Computed properties of Re3SSe4Te (Cm)

Re3SSe4Te was modelled from Mo3SSe4Te (Cm; itself made from MoSe2 by substitution) by replacing Mo by Re.

Method
VASP relaxed the cell in PBE+D3(BJ), with PBE PAW potentials (S, Se, Te, Re), a 450 eV cutoff, Gaussian smearing of 0.1 eV.

Computing times, on virtual CPUs of a shared server
Method | k-points | One run
PBE+D3(BJ) (VASP) | 9×9×9 | 4 min on 6 CPUs
r2SCAN+rVV10 (VASP) | 9×9×9 | 5.3 min on 16 CPUs
One run is the wall time to compute the 9-atom cell from scratch, at fixed geometry with those k-points, plus any analysis of its bands, orbitals and charges, which differs between methods.

The density of states is a broadened average over interpolated bands, and can be 20% or more from the value at the Fermi level itself. The formation energy's elemental references include the S8 molecule.

Structure
The crystal is monoclinic, Cm (No. 8), with a = 12.818 Å, b = 3.215 Å, c = 10.029 Å, β = 119.7°. Its sites are S 2a (0.1198, 0, 0.4892); Se 2a (0.4502, 0, 0.1297), 2a (0.3472, 0, 0.4240), 2a (0.7569, 0, 0.8041), 2a (0.0050, 0, 0.7379); Re 2a (0.1261, 0, 0.2623), 2a (0.7789, 0, 0.5667), 2a (0.4200, 0, 0.8505); Te 2a (0.6613, 0, 0.0694).

Properties
Property | PBE+D3(BJ)
Formation energy (eV/atom) | −0.163
Volume per atom (Å³) | 19.94
Density of states at E_F (states/eV per atom) | 0.42

It has no band gap in PBE+D3(BJ), and the states at the Fermi level are mainly Re d.